Computed properties of HfZr3VO10 (R3m)

HfZr3VO10 was modelled from HfZr3TiO10 (R3m; itself made from ZrO2 by substitution) by replacing Ti by V.

The geometry is from r2SCAN (VASP, 520 eV cutoff) under symmetry constraints. Values from the machine-learned potential SevenNet-0 follow a separate relaxation.

Computing times, on virtual CPUs of a shared Intel Xeon server
Method | k-points | One run
r2SCAN (VASP) | 9×9×9 | 5.5 min on 16 CPUs
SevenNet-0 | n/a | under 1 s on 1 CPU
One run is the wall time to compute the 15-atom cell from scratch, at fixed geometry with those k-points, plus any analysis of its bands, orbitals and charges, which differs between methods.

A machine-learned potential finds that this structure, once disturbed, distorts and gains at least 16 meV per atom. r2SCAN often misses the gap of magnetic compounds like this one. The density of states is a broadened average over interpolated bands, and can be 20% or more from the value at the Fermi level itself. The spins were started parallel, and another order may lie lower.

The crystal is trigonal (R3m). Its primitive cell in extended XYZ format, in Å:
15
Lattice="1.777 3.0779 0 -1.777 3.0779 0 0 -2.0519 14.3808" pbc="T T T"
O 0 2.052 0.865
O 0 0 2.296
O 0 4.104 3.407
O 0 2.052 4.849
O 0 0 6.351
O 0 4.104 7.834
O 0 2.052 9.348
O 0 0 10.818
O 0 4.104 12.334
O 0 2.052 13.805
V 0 2.052 2.854
Zr 0 4.104 5.589
Zr 0 0 8.589
Zr 0 2.052 11.574
Hf 0 0 0.154

Property | Method and value
Formation energy (eV/atom) | r2SCAN gives −3.459
Spin moment per atom (μB) | r2SCAN gives 0.07
Volume per atom (Å³) | r2SCAN gives 10.49, SevenNet-0 gives 10.86
Bulk modulus (GPa) | SevenNet-0 gives 223
Density of states within 0.4 eV of E_F (states/eV per atom) | r2SCAN gives 0.15

It has no band gap in r2SCAN, and the states at the Fermi level are mainly V d. PBEsol+DMFT in the program w2dynamics has no result, as its self-consistent loop didn't settle.

At 0 K, SevenNet-0 finds it unstable, with imaginary vibration in a supercell of 60 atoms (down to 176i cm⁻¹).